TiRhCoGa (I-4m2)

This crystal was derived from TiRhCoIn (F-43m) by replacing In by Ga.

How was it computed?
We optimised the atoms and lattice with plane-wave PBEsol in our DFT code, keeping the symmetry. We then ran the hybrid HSE06 (our DFT code) and r2SCAN (VASP) on the result. For comparison we relaxed it with the machine-learned potential PET-OMat-S.

Computing times, on virtual CPUs of a shared AMD EPYC server
Method | k-points | One run
PBEsol (our DFT code) | 8×8×6 | 88 s on 1 CPU
r2SCAN (VASP) | 8×8×6 | not given
HSE06 (our DFT code) | 7×7×5 | 2 min on 8 CPUs
HISS (our DFT code) | 7×7×5 | 2.1 min on 8 CPUs
PET-OMat-S | n/a | under 1 s on 1 CPU
PBEsol+DMFT (w2dynamics) | 16×16×16 | not given
One run is the wall time to compute the 8-atom cell from scratch, at fixed geometry with those k-points, plus any analysis of its bands, orbitals and charges, which differs between methods. DMFT's k-points and times are for primitive cells, which can have fewer atoms, and one run covers its bands and all the iterations of its loop.

To within 0.02 Å, the relaxed crystal has the higher symmetry F-43m. In a test of crystals so near a higher symmetry, about one in twenty had stopped over 1 meV per atom short of its minimum. HSE06 tends to make a metal's bands too wide and its moments too large, so a GGA is often nearer to measurement. The density of states is a broadened average over interpolated bands, and can be 20% or more from the value at the Fermi level itself. Bulk TiRhCoGa was computed with one antiparallel order, which can lower its symmetry. At its relaxed geometry under PBEsol, the parallel order ends about 25 meV per magnetic atom higher, and no other order was tried.

Where are the atoms?
Tetragonal, I-4m2 (No. 119), with a = 4.190 Å, c = 5.922 Å
Ti 2a (0, 0, 0)
Co 2c (0, 1/2, 1/4)
Rh 2d (1/2, 0, 1/4)
Ga 2b (0, 0, 1/2)

What does the calculation predict?
Formation energy (eV/atom): PBEsol gives −0.692, PET-OMat-S gives −0.661
Volume per atom (Å³): PBEsol gives 13.00, PET-OMat-S gives 13.54
Bulk modulus (GPa): PET-OMat-S gives 183
Density of states within 0.4 eV of E_F (states/eV per atom): PBEsol gives 0.62, HSE06 gives 0.24, r2SCAN gives 0.33

It has no band gap in PBEsol, and the states at the Fermi level are mainly Co d, Ti d and Rh d. It has none in HSE06 or HISS either. Dynamical mean-field theory (PBEsol+DMFT in w2dynamics; U = 7.3 eV and J = 0.88 eV on Co d; U = 4.5 eV and J = 0.67 eV on Rh d; U = 3.7 eV and J = 0.57 eV on Ti d) describes the paramagnet at 600 K. Such results depend on U and J. The paramagnet is a metal whose quasiparticles are damped, so its mass enhancement is rough. It has a mass enhancement of 1.7 and no large unscreened d moment.

What is known of its stability?
At 0 K, PET-OMat-S finds no imaginary vibration in a supercell of 64 atoms.